LiZrSiP (P4/nmm)

The starting structure is that of ZrCuSiAs (P4/nmm), with Cu replaced by Li and As replaced by P.

The geometry is from LDA (GPAW, 550 eV cutoff) under symmetry constraints. Values from the machine-learned potential PET-OMat-S follow a separate relaxation.

Computing times, on virtual CPUs of a shared server
Method | k-points | One run
LDA (GPAW) | 11×11×4 | 3.2 min on 2 CPUs
PET-OMat-S | n/a | under 1 s on 1 CPU
One run is the wall time to compute the 8-atom cell from scratch, at fixed geometry with those k-points, plus any analysis of its bands, orbitals and charges, which differs between methods.

The density of states is a broadened average over interpolated bands, and can be 20% or more from the value at the Fermi level itself. The formation energy's elemental references include orthorhombic P.

The crystal is tetragonal (P4/nmm). Its primitive cell in POSCAR format:
LiZrSiP
1.0
3.5313 0 0
0 3.5313 0
0 0 9.6049
Li Si P Zr
2 2 2 2
Direct
0 0 0.5
0.5 0.5 0.5
0.5 0.5 0
0 0 0
0 0.5 0.3235
0.5 0 0.6765
0 0.5 0.7761
0.5 0 0.2239

At 0 K, LDA finds no imaginary vibration at the zone centre.

Property | LDA | PET-OMat-S
Formation energy (eV/atom) | −0.959 | −0.866
Volume per atom (Å³) | 14.97 | 15.82
Bulk modulus (GPa) | 113 | 94
Density of states at E_F (states/eV per atom) | 0.18 | n/a
Shear modulus (GPa) | 91 | 78
Debye temperature from elasticity (K) | 609 | 569
Highest phonon at Γ (cm⁻¹) | 520 | 498

It has no band gap in LDA.